Relaxed structures: WRh3

Films of WRh3 were cut with (111) or (311) faces. Each has the bulk's composition, and bare surfaces. The in-plane lattice was held at the bulk's, and all atoms relaxed.

The (111) surface of WRh3 (Pm-3m), 11.0 Å film, relaxed in r2SCAN:
20
Lattice="5.4213 0 0 -2.7107 4.695 0 0 0 21.8144" pbc="T T F"
Rh 0 1.592 6.515
Rh -1.332 3.899 6.515
Rh 1.332 3.899 6.515
W 2.711 1.565 6.639
W 0 3.13 8.552
Rh 1.344 0.776 8.72
Rh 4.077 0.776 8.72
Rh 2.711 3.143 8.72
W 0 0 10.907
Rh 2.711 0 10.907
Rh -1.355 2.348 10.907
Rh 1.355 2.348 10.907
Rh 0 1.552 13.094
Rh -1.367 3.919 13.094
Rh 1.367 3.919 13.094
W 2.711 1.565 13.262
W 0 3.13 15.176
Rh 1.379 0.796 15.299
Rh 4.042 0.796 15.299
Rh 2.711 3.103 15.299

The (111) surface of WRh3 (Pm-3m), 11.0 Å film, relaxed in PBEsol:
20
Lattice="5.3977 0 0 -2.6988 4.6745 0 0 0 21.8144" pbc="T T F"
Rh 0 1.583 6.537
Rh -1.328 3.883 6.537
Rh 1.328 3.883 6.537
W 2.699 1.558 6.641
W 0 3.116 8.576
Rh 1.34 0.774 8.729
Rh 4.058 0.774 8.729
Rh 2.699 3.127 8.729
W 0 0 10.907
Rh 2.699 0 10.907
Rh -1.349 2.337 10.907
Rh 1.349 2.337 10.907
Rh 0 1.547 13.086
Rh -1.359 3.901 13.086
Rh 1.359 3.901 13.086
W 2.699 1.558 13.239
W 0 3.116 15.174
Rh 1.371 0.792 15.278
Rh 4.027 0.792 15.278
Rh 2.699 3.091 15.278

The (311) surface of WRh3 (Pm-3m), 10.4 Å film, relaxed in r2SCAN:
36
Lattice="5.4213 0 0 -2.7107 8.9902 0 0 0 22.2063" pbc="T T F"
Rh 2.711 6.175 6.524
Rh 1.342 2.159 6.632
Rh 4.08 2.159 6.632
W 0 6.626 6.727
Rh 0 4.319 7.405
W 2.711 4.011 7.632
Rh -1.338 8.565 7.641
Rh 1.338 8.565 7.641
W 0 1.677 8.722
Rh 2.711 1.569 8.821
Rh -1.37 6.172 8.847
Rh 1.37 6.172 8.847
Rh 1.352 3.674 9.92
Rh 4.069 3.674 9.92
W 0 8.192 9.864
Rh 2.711 8.186 9.985
Rh 1.355 1.226 11.103
Rh 4.066 1.226 11.103
Rh 0 5.721 11.103
W 2.711 5.721 11.103
Rh 2.711 3.256 12.221
W 0 3.25 12.343
Rh -1.352 7.768 12.287
Rh 1.352 7.768 12.287
Rh 0 0.883 13.385
Rh -1.37 5.27 13.359
Rh 1.37 5.27 13.359
W 2.711 0.775 13.485
Rh 1.338 2.877 14.565
Rh 4.083 2.877 14.565
W 2.711 7.432 14.574
Rh 0 7.123 14.801
W 0 4.816 15.479
Rh 1.369 0.293 15.574
Rh 4.052 0.293 15.574
Rh 2.711 5.267 15.682

The (311) surface of WRh3 (Pm-3m), 10.4 Å film, relaxed in PBEsol:
36
Lattice="5.3977 0 0 -2.6988 8.951 0 0 0 22.2063" pbc="T T F"
Rh 1.341 2.141 6.65
Rh 4.057 2.141 6.65
Rh 2.699 6.261 6.566
W 0 6.55 6.74
Rh 0 4.232 7.517
W 2.699 4.025 7.612
Rh -1.329 8.52 7.655
Rh 1.329 8.52 7.655
W 0 1.647 8.734
Rh 2.699 1.568 8.827
Rh -1.366 6.137 8.853
Rh 1.366 6.137 8.853
Rh 1.348 3.659 9.931
Rh 4.05 3.659 9.931
W 0 8.158 9.887
Rh 2.699 8.146 9.99
Rh 1.349 1.221 11.103
Rh 4.048 1.221 11.103
Rh 0 5.696 11.103
W 2.699 5.696 11.103
Rh 2.699 3.246 12.216
W 0 3.235 12.32
Rh -1.348 7.733 12.276
Rh 1.348 7.733 12.276
Rh 0 0.873 13.38
Rh -1.366 5.255 13.353
Rh 1.366 5.255 13.353
W 2.699 0.794 13.472
Rh 1.329 2.872 14.551
Rh 4.068 2.872 14.551
W 2.699 7.367 14.594
Rh 0 7.161 14.69
W 0 4.843 15.466
Rh 1.358 0.3 15.557
Rh 4.04 0.3 15.557
Rh 2.699 5.131 15.641
